Relaxed structures: Si2GeSn

One point defect at a time was put into Si2GeSn: Sn-on-Ge antisite; Sn vacancy; Si-on-Sn antisite. The perfect cell has 36 atoms. Its lattice was held, and the atoms relaxed.

A neutral Sn-on-Ge antisite in Si2GeSn (P3m1), 36-atom cell, relaxed in r2SCAN (VASP):
{"group": "R3m", "cell": {"a": 12.211, "c": 20.246}, "sites": [["Ge", "3a", 0, 0, 0.0896], ["Ge", "3a", 0, 0, 0.4235], ["Ge", "18c", 0.0006, 0.3354, 0.7568], ["Si", "3a", 0, 0, 0.3041], ["Si", "3a", 0, 0, 0.63], ["Si", "3a", 0, 0, 0.9698], ["Si", "9b", 0.0997, 0.5499, 0.463], ["Si", "9b", 0.1099, 0.5549, 0.1269], ["Si", "9b", 0.1108, 0.5554, 0.7942], ["Si", "18c", 0.0008, 0.3339, 0.3044], ["Sn", "3a", 0, 0, 0.7565], ["Sn", "9b", 0.1086, 0.5543, 0.2549], ["Sn", "9b", 0.1092, 0.5546, 0.591], ["Sn", "9b", 0.1111, 0.5555, 0.9231]]}

A neutral Sn vacancy in Si2GeSn (P3m1), 36-atom cell, relaxed in r2SCAN (VASP):
{"group": "R3m", "cell": {"a": 12.211, "c": 20.246}, "sites": [["Ge", "9b", 0.2164, 0.1082, 0.864], ["Ge", "9b", 0.2207, 0.1104, 0.5349], ["Ge", "9b", 0.2218, 0.4436, 0.8694], ["Si", "3a", 0, 0, 0.2393], ["Si", "3a", 0, 0, 0.576], ["Si", "3a", 0, 0, 0.9089], ["Si", "9b", 0.1582, 0.0791, 0.7437], ["Si", "9b", 0.2208, 0.4415, 0.7499], ["Si", "9b", 0.2216, 0.4432, 0.0814], ["Si", "18c", 0.0026, 0.3341, 0.5716], ["Sn", "3a", 0, 0, 0.0363], ["Sn", "3a", 0, 0, 0.368], ["Sn", "18c", 0.0149, 0.3454, 0.3685]]}

A neutral Sn vacancy in Si2GeSn (P3m1), 36-atom cell, relaxed in PBEsol (GPAW):
{"group": "R3m", "cell": {"a": 12.2, "c": 20.201}, "sites": [["Ge", "9b", 0.2161, 0.108, 0.862], ["Ge", "9b", 0.2169, 0.1084, 0.5365], ["Ge", "9b", 0.2217, 0.4433, 0.8697], ["Si", "3a", 0, 0, 0.2392], ["Si", "3a", 0, 0, 0.5876], ["Si", "3a", 0, 0, 0.9079], ["Si", "9b", 0.1496, 0.0748, 0.741], ["Si", "9b", 0.2201, 0.4403, 0.7498], ["Si", "9b", 0.2214, 0.4429, 0.0824], ["Si", "18c", 0.003, 0.3337, 0.5712], ["Sn", "3a", 0, 0, 0.0356], ["Sn", "3a", 0, 0, 0.3679], ["Sn", "18c", 0.0167, 0.3452, 0.3682]]}

A neutral Si-on-Sn antisite in Si2GeSn (P3m1), 36-atom cell, relaxed in r2SCAN (VASP):
{"group": "R3m", "cell": {"a": 12.211, "c": 20.246}, "sites": [["Ge", "9b", 0.2199, 0.11, 0.8652], ["Ge", "9b", 0.2208, 0.1104, 0.5368], ["Ge", "9b", 0.2219, 0.1109, 0.2011], ["Si", "3a", 0, 0, 0.239], ["Si", "3a", 0, 0, 0.5807], ["Si", "3a", 0, 0, 0.7018], ["Si", "3a", 0, 0, 0.9052], ["Si", "9b", 0.2079, 0.1039, 0.7444], ["Si", "9b", 0.2213, 0.1106, 0.4165], ["Si", "9b", 0.2217, 0.1109, 0.0818], ["Si", "18c", 0.0002, 0.3323, 0.9049], ["Sn", "3a", 0, 0, 0.0338], ["Sn", "3a", 0, 0, 0.3678], ["Sn", "18c", 0.0002, 0.3318, 0.7009]]}

A neutral Si-on-Sn antisite in Si2GeSn (P3m1), 36-atom cell, relaxed in PBEsol (GPAW):
{"group": "R3m", "cell": {"a": 12.2, "c": 20.201}, "sites": [["Ge", "9b", 0.2201, 0.11, 0.8653], ["Ge", "9b", 0.2207, 0.1103, 0.5371], ["Ge", "9b", 0.2219, 0.1109, 0.2013], ["Si", "3a", 0, 0, 0.239], ["Si", "3a", 0, 0, 0.5808], ["Si", "3a", 0, 0, 0.7016], ["Si", "3a", 0, 0, 0.9052], ["Si", "9b", 0.2081, 0.104, 0.7442], ["Si", "9b", 0.2213, 0.1106, 0.4164], ["Si", "9b", 0.2217, 0.1109, 0.0816], ["Si", "18c", 0.0001, 0.3322, 0.9049], ["Sn", "3a", 0, 0, 0.0337], ["Sn", "3a", 0, 0, 0.3676], ["Sn", "18c", 0.0001, 0.3319, 0.7008]]}
